Computed properties of TiTa4Mo (F-43m)

This crystal was built from TiV4W (F-43m) by replacing W by Mo, then replacing V by Ta.

Our DFT code relaxed the cell in r2SCAN, with our DFT code's soft PAW datasets, plane waves to 500 eV, Gaussian smearing of 0.1 eV. A copy was also relaxed with the hybrid HSE06 (our DFT code), PBEsol (our DFT code) and the machine-learned potential PET-OMat-S.

Computing times, on virtual CPUs of a shared AMD EPYC server
Method | k-points | One run
r2SCAN (our DFT code) | 9×9×9 | 43 s on 1 CPU
r2SCAN (VASP) | 9×9×9 | not given
PBEsol (our DFT code) | 9×9×9 | 26 s on 1 CPU
TPSS (VASP) | 9×9×9 | not given
HSE06 (our DFT code) | 7×7×7 | 56 s on 4 CPUs
PET-OMat-S | n/a | under 1 s on 1 CPU
PBEsol+DMFT (w2dynamics) | 14×14×14 | not given
One run is the wall time to compute the 6-atom cell from scratch, at fixed geometry with those k-points, plus any analysis of its bands, orbitals and charges, which differs between methods. DMFT's k-points and times are for primitive cells, which can have fewer atoms, and one run covers its bands and all the iterations of its loop.

HSE06 tends to make a metal's bands too wide and its moments too large, so a GGA is often nearer to measurement. The density of states is a broadened average over interpolated bands, and can be 20% or more from the value at the Fermi level itself.

The crystal is cubic (F-43m). Its primitive cell in fractional coordinates:
a, b, c = 5.372, 5.372, 5.372 Å; α, β, γ = 60°, 60°, 60°
Ti 0 0 0
Ta 0.3749 0.8754 0.3749
Ta 0.3749 0.3749 0.8754
Ta 0.3749 0.3749 0.3749
Ta 0.8754 0.3749 0.3749
Mo 0.75 0.75 0.75

Property | r2SCAN | HSE06 | PBEsol | PET-OMat-S
Formation energy (eV/atom) | 0.285 | n/a | 0.289 | 0.263
Volume per atom (Å³) | 18.27 | 18.16 | 17.94 | 18.59
Bulk modulus (GPa) | 184 | n/a | 188 | 171
Density of states at E_F (states/eV per atom) | 1.30 | 1.19 | 1.27 | n/a
Shear modulus (GPa) | 50 | n/a | 55 | 57
Debye temperature from elasticity (K) | 250 | n/a | 260 | 266
Highest phonon at Γ (cm⁻¹) | n/a | 284 | 287 | 281

It has no band gap in r2SCAN, and the states at the Fermi level are mainly Ta d and Ti d. It has none in HSE06 either. Dynamical mean-field theory (PBEsol+DMFT in w2dynamics; U = 3.2 eV and J = 0.53 eV on Mo d; U = 3.7 eV and J = 0.57 eV on Ti d) describes the paramagnet at 600 K. Such results depend on U and J. The paramagnet is a Fermi liquid. It has a mass enhancement of 1.1 and no large unscreened d moment.

At 0 K, PBEsol finds no imaginary vibration at the zone centre, though HSE06 finds it unstable, with imaginary vibration at the zone centre (down to 58i cm⁻¹). In r2SCAN it is unstable against its elements.